Relaxed structures: Zr3CN2

Films of Zr3CN2 with (001) faces were cut to different thicknesses. Each has the bulk's composition, and bare surfaces. The in-plane lattice was held at the bulk's, and all atoms relaxed.

The (001) surface of Zr3CN2 (I4/mmm), 7.0 Å film, relaxed in PBE (VASP):
6
Lattice="3.2725 0 0 0 3.2725 0 0 0 17.703" pbc="T T F"
N 1.636 1.636 6.482
Zr 0 0 6.644
C 0 0 8.852
Zr 1.636 1.636 8.852
Zr 0 0 11.059
N 1.636 1.636 11.221

The (001) surface of Zr3CN2 (I4/mmm), 14.0 Å film, relaxed in PBE (VASP):
12
Lattice="3.2725 0 0 0 3.2725 0 0 0 24.6811" pbc="T T F"
N 1.636 1.636 6.505
Zr 0 0 6.646
C 0 0 8.831
Zr 1.636 1.636 8.881
Zr 0 0 11.15
N 1.636 1.636 11.213
N 0 0 13.468
Zr 1.636 1.636 13.531
Zr 0 0 15.8
C 1.636 1.636 15.85
Zr 1.636 1.636 18.036
N 0 0 18.177

The (001) surface of Zr3CN2 (I4/mmm), 20.9 Å film, relaxed in PBE (VASP):
18
Lattice="3.2725 0 0 0 3.2725 0 0 0 31.6592" pbc="T T F"
N 1.636 1.636 6.511
Zr 0 0 6.648
C 0 0 8.828
Zr 1.636 1.636 8.888
Zr 0 0 11.152
N 1.636 1.636 11.217
N 0 0 13.484
Zr 1.636 1.636 13.532
Zr 0 0 15.83
C 1.636 1.636 15.83
Zr 1.636 1.636 18.127
N 0 0 18.175
N 1.636 1.636 20.443
Zr 0 0 20.508
C 0 0 22.831
Zr 1.636 1.636 22.771
Zr 0 0 25.011
N 1.636 1.636 25.148
